Crystal record: Mg2Zn4Se5S (P1)

This crystal was modelled from MgHg2S3 (Imm2) by rearranging the Mg and Hg atoms into a pattern of space group Cm, then replacing 83.3% of the S by Se in an ordered pattern, then replacing Hg by Zn.

How was it computed?
Structure relaxed by HSE06 in our DFT code. Relaxed separately: r2SCAN (our DFT code) and the machine-learned potential PET-OMat-S.

Computing times, on virtual CPUs of a shared AMD EPYC server
Method | k-points | One run
HSE06 (our DFT code) | 4×4×4 | 1.9 min on 4 CPUs
r2SCAN (our DFT code) | 4×4×4 | 3 min on 1 CPU
r2SCAN+rVV10 (VASP) | 4×4×4 | not given
TASK (GPAW) | 4×4×4 | not given
r2SCANh (our DFT code) | 2×2×2 | 89 s on 1 CPU
PET-OMat-S | n/a | under 1 s on 1 CPU
One run is the wall time to compute the 12-atom cell from scratch, at fixed geometry with those k-points, plus any analysis of its bands, orbitals and charges, which differs between methods.

The formation energy's elemental references include the S8 molecule.

Where are the atoms?
The crystal is triclinic (P1). Its primitive cell in extended XYZ format, in Å:
12
Lattice="-4.0543 -0.013 -5.7308 -4.0716 -0.0162 5.7431 2.0046 6.0875 2.8638" pbc="T T T"
Mg -0.08 0.006 0.058
Mg -6.102 2.004 2.866
Zn -2 6.05 2.909
Zn -2.045 1.97 2.836
Zn -4.078 4.035 5.733
Zn -4.085 4.111 -0.035
Se -4.044 6.006 4.289
Se -6.108 4.059 1.376
Se -2.037 4.039 1.419
Se -4.023 2.044 4.307
Se -4.112 2.01 -1.39
S -2.089 0 1.478

What is known of its stability?
At 0 K, PET-OMat-S finds no imaginary vibration at the zone centre.

What does the calculation predict?
Property | HSE06 | r2SCAN | PET-OMat-S
Band gap (eV) | 2.68 | 2.21 | n/a
Formation energy (eV/atom) | −1.054 | −1.059 | −0.894
Volume per atom (Å³) | 23.62 | 23.31 | 24.10
Bulk modulus (GPa) | n/a | n/a | 53
Harmonic-mean electron mass (m_e) | 0.164 | 0.163 | n/a
Harmonic-mean hole mass (m_e) | 0.38 | 0.39 | n/a

In HSE06 the gap is direct.